Relaxed structures: SrSbSe3

Sheets with different numbers of (0001) layers were taken from layered SrSbSe3, stacked as in the bulk. Indices refer to the conventional cell of the ordered crystal (R-3). Each sheet stands free in vacuum, and its atoms and in-plane lattice relaxed.

A sheet of SrSbSe3 (R-3), 1 layer, relaxed in PBE+D3(BJ) (GPAW):
10
Lattice="7.1731 0 0 -3.5866 6.2121 0 0 0 16.9368" pbc="T T F"
Se 0.766 1.802 6.532
Se -2.409 4.648 6.532
Se 1.643 5.974 6.532
Sb 0 4.141 7.068
Sr 3.587 2.071 7.867
Sr 0 0 9.07
Sb 0 4.141 9.869
Se 2.821 0.268 10.405
Se 5.53 2.309 10.405
Se 2.409 3.635 10.405

A sheet of SrSbSe3 (R-3), 2 layers, relaxed in PBE+D3(BJ) (GPAW):
20
Lattice="7.1727 0 0 -3.5863 6.2117 0 0 0 23.9962" pbc="T T F"
Se 0.787 1.806 6.512
Se -2.416 4.627 6.512
Se 1.629 5.991 6.512
Sb 0 4.141 7.032
Sr 3.586 2.071 7.913
Sr 0 0 9.032
Sb 0 4.141 9.832
Se 2.782 0.237 10.409
Se 5.576 2.291 10.409
Se 2.4 3.684 10.409
Se 4.772 0.457 13.587
Se 1.596 1.85 13.587
Se 4.39 3.904 13.587
Sb 0 0 14.164
Sr 0 4.141 14.964
Sr 3.586 2.071 16.083
Sb 0 0 16.964
Se -0.787 2.335 17.484
Se 1.958 4.362 17.484
Se -1.17 5.726 17.484
